Relaxed structures: GaSb

Films of GaSb with (110) faces were cut to different thicknesses. Each has the bulk's composition, and bare surfaces. The in-plane lattice was held at the bulk's, and all atoms relaxed.

The (110) surface of GaSb (P4/mmm), 5.8 Å film, relaxed in PBE (VASP):
12
Lattice="9.0388 0 0 0 5.7862 0 0 0 15.8928" pbc="T T F"
Sb 4.519 0 6.042
Sb 1.44 2.893 6.264
Sb 7.598 2.893 6.264
Ga 1.775 0 6.848
Ga 7.264 0 6.848
Ga 4.519 2.893 7.025
Ga 4.519 0 8.868
Ga 1.775 2.893 9.044
Ga 7.264 2.893 9.044
Sb 1.44 0 9.629
Sb 7.598 0 9.629
Sb 4.519 2.893 9.851

The (110) surface of GaSb (P4/mmm), 8.7 Å film, relaxed in PBE (VASP):
18
Lattice="9.0388 0 0 0 5.7862 0 0 0 18.7857" pbc="T T F"
Ga 1.636 0 6.525
Ga 7.403 0 6.525
Sb 1.424 2.893 6.477
Ga 4.519 2.893 6.544
Sb 7.614 2.893 6.477
Sb 4.519 0 6.551
Sb 1.433 0 9.393
Ga 4.519 0 9.393
Sb 7.606 0 9.393
Ga 1.665 2.893 9.393
Sb 4.519 2.893 9.393
Ga 7.374 2.893 9.393
Sb 4.519 0 12.235
Ga 4.519 2.893 12.242
Ga 1.636 0 12.26
Ga 7.403 0 12.26
Sb 1.424 2.893 12.309
Sb 7.614 2.893 12.309

The (110) surface of GaSb (P4/mmm), 11.6 Å film, relaxed in PBE (VASP):
24
Lattice="9.0388 0 0 0 5.7862 0 0 0 21.6785" pbc="T T F"
Sb 1.439 2.893 6.181
Sb 7.599 2.893 6.181
Sb 4.519 0 6.562
Ga 4.519 2.893 6.646
Ga 1.576 0 6.685
Ga 7.463 0 6.685
Ga 1.581 2.893 9.046
Ga 7.458 2.893 9.046
Ga 4.519 0 9.331
Sb 4.519 2.893 9.464
Sb 1.423 0 9.557
Sb 7.616 0 9.557
Sb 1.423 2.893 12.122
Sb 7.616 2.893 12.122
Sb 4.519 0 12.215
Ga 4.519 2.893 12.347
Ga 1.581 0 12.633
Ga 7.458 0 12.633
Ga 4.519 0 15.032
Ga 1.576 2.893 14.994
Ga 7.463 2.893 14.994
Sb 4.519 2.893 15.117
Sb 1.439 0 15.498
Sb 7.599 0 15.498
